Rh4NiGa2Sb (Pbam)

The starting structure is that of Rh5Ga2As (Pbam), with the Rh on one of its sites replaced by Ni, and As replaced by Sb.

Method
VASP relaxed the atoms and the lattice in PBE, with PBE PAW potentials (Ni_pv, Ga_d, Rh_pv, Sb), a 520 eV cutoff, Gaussian smearing of 0.1 eV and 5×3×7 k-points along the computed cell's own vectors. The spins are collinear and spin–orbit coupling is left out, so no moment has an orbital part. An atom's moment is the part within a sphere round it, so the atoms' moments needn't add up to the cell's.

Computing times, on virtual CPUs of a shared Intel Xeon server
Method | k-points | Work | Runs | Total CPU time
PBE (VASP) | 5×3×7 | 1 cell of 16 atoms, relaxed | 4 | 1.7 h
A total includes any relaxation, mostly from another method's geometry, and further runs for band edges, spin states, other properties or references, whose cells and meshes can differ.

The PBE formation energy is against the pure elements, each relaxed by the same method, and has no fitted corrections. In a test on known compounds, such values lay typically 0.05 eV per atom from measured enthalpies, and over 0.18 in one case of ten. It doesn't show whether the crystal is stable against other compounds.

Structure
The crystal is orthorhombic (Pbam). Its 16-atom cell in POSCAR format:
Rh4NiGa2Sb
1.0
5.5678 0 0
0 10.4975 0
0 0 4.039
Ni Ga Rh Sb
2 4 8 2
Direct
0.5 0.5 0
0 0 0
0.3382 0.6528 0.5
0.6618 0.3472 0.5
0.1618 0.1528 0.5
0.8382 0.8472 0.5
0.2803 0.8996 0.5
0.7197 0.1004 0.5
0.7803 0.6004 0.5
0.2197 0.3996 0.5
0.9289 0.2574 0
0.0711 0.7426 0
0.4289 0.2426 0
0.5711 0.7574 0
0 0.5 0
0.5 0 0

Spin moments in μB, in the same order of atoms:
PBE: 0.00 0.00 0.00 0.00 0.00 0.00 0.00 0.00 0.00 0.00 0.00 0.00 0.00 0.00 0.00 0.00

Results
Property | Method and value
Net spin moment of the 16-atom cell | PBE gives 0.00 μB
Formation energy | PBE gives −0.398 eV/atom
Volume | PBE gives 14.75 Å³ per atom

In PBE the state given has no atom with a moment of 0.1 μB or more, and no gap or one of under 0.1 eV. Its spins started with sizes of 1.5 μB on Ni. The crystal was first relaxed from a start with parallel spins, and one other pattern of signs was then tried at that geometry. That ended with much the same moments as the first. An order that wasn't tried may lie lower. The relaxation kept the symmetry of the atoms and their starting spins. Any distortions of under 0.02 Å were then averaged out.